Trigonal ScTlTe2O8 from first principles

ScTlTe2O8 was modelled from ScTlS2O8 (P-3m1) by replacing S by Te.

The geometry is from HSE06 (VASP, 520 eV cutoff) under symmetry constraints. Single-point runs followed with rSCAN (VASP). Values from r2SCAN (VASP) and the machine-learned potential MACE-MPA-0 follow a separate relaxation.

Computing times, on virtual CPUs of a shared Intel Xeon server
Method | k-points | One run
HSE06 (VASP) | 3×3×2 | 5.6 min on 8 CPUs
r2SCAN (VASP) | 6×6×3 | 4.6 min on 1 CPU
rSCAN (VASP) | 6×6×3 | 6.2 min on 1 CPU
MS0 (VASP) | 6×6×3 | 5.1 min on 1 CPU
DD-RSH-CAM (VASP) | 3×3×2 | 3.3 min on 12 CPUs
MACE-MPA-0 | n/a | under 1 s on 1 CPU
One run is the wall time to compute the 12-atom cell from scratch, at fixed geometry with those k-points, plus any analysis of its bands, orbitals and charges, which differs between methods. One run of DD-RSH-CAM (VASP) leaves out the run for its permittivity. Semilocal runs correct the energies, forces and stresses of HSE06 (VASP) for a coarse k-mesh, and a single run's time leaves them out.

A machine-learned potential finds that this structure, once disturbed, distorts and gains at least 25 meV per atom. Spin-orbit coupling is left out of the properties listed below, though the crystal holds Te and Tl. The HSE06 k-mesh is coarse, which can put its gap about 0.05 eV off.

The crystal is trigonal (P-3m1). Its primitive cell in fractional coordinates:
a, b, c = 5.797, 5.797, 7.82 Å; α, β, γ = 90°, 90°, 120°
O 0.3333 0.6667 0.0296
O 0.6667 0.3333 0.9704
O 0.1648 0.8352 0.3378
O 0.8352 0.1648 0.6622
O 0.1648 0.3296 0.3378
O 0.8352 0.6704 0.6622
O 0.6704 0.8352 0.3378
O 0.3296 0.1648 0.6622
Te 0.3333 0.6667 0.2577
Te 0.6667 0.3333 0.7423
Sc 0 0 0.5
Tl 0 0 0

Property | HSE06 | r2SCAN | MACE-MPA-0 | rSCAN
Band gap (eV) | 4.47 | 3.07 | n/a | 3.52
Formation energy (eV/atom) | −1.422 | −1.517 | −1.533 | n/a
Volume per atom (Å³) | 18.97 | 18.15 | 19.44 | n/a

In HSE06 the gap is nearly direct; the conduction edge is mainly O p and Te s. The hybrid DD-RSH-CAM in the program VASP disagrees on the band gap, giving 6.02 eV.

At 0 K, MACE-MPA-0 finds it unstable against strain.